Hexagonal Ag6NAs from first principles

Ag6NAs was built from Li6NSb (P-6m2; itself made from Li3N by substitution) by replacing Sb by As, then replacing Li by Ag.

PBEsol: plane-wave DFT (VASP), gave the structure
PET-OMat-S: machine-learned potential, relaxed for itself

Computing times, on virtual CPUs of a shared server
Method | k-points | One run
PBEsol (VASP) | 10×10×5 | 1.8 min on 1 CPU
PET-OMat-S | n/a | under 1 s on 1 CPU
One run is the wall time to compute the 8-atom cell from scratch, at fixed geometry with those k-points, plus any analysis of its bands, orbitals and charges, which differs between methods.

A machine-learned potential finds that this structure, once disturbed, distorts and gains at least 173 meV per atom. The density of states is a broadened average over interpolated bands, and can be 20% or more from the value at the Fermi level itself.

Property | Method and value
Formation energy (eV/atom) | PBEsol gives 0.548, PET-OMat-S gives 0.534
Volume per atom (Å³) | PBEsol gives 16.47, PET-OMat-S gives 17.60
Density of states at E_F (states/eV per atom) | PBEsol gives 0.41

It has no band gap in PBEsol.

At 0 K, PET-OMat-S finds it unstable, with imaginary vibration at the zone centre (down to 202i cm⁻¹). In PBEsol it is unstable against its elements.

data_Ag6NAs
_symmetry_space_group_name_H-M 'P-6m2'
_symmetry_Int_Tables_number 187
_cell_length_a 4.437
_cell_length_b 4.437
_cell_length_c 7.727
_cell_angle_alpha 90
_cell_angle_beta 90
_cell_angle_gamma 120
loop_
_atom_site_label
_atom_site_fract_x
_atom_site_fract_y
_atom_site_fract_z
Ag1 0.3333 0.6667 0
Ag2 0.3333 0.6667 0.5
Ag3 0.6667 0.3333 0.298
Ag4 0 0 0.17
N1 0.6667 0.3333 0
As1 0 0 0.5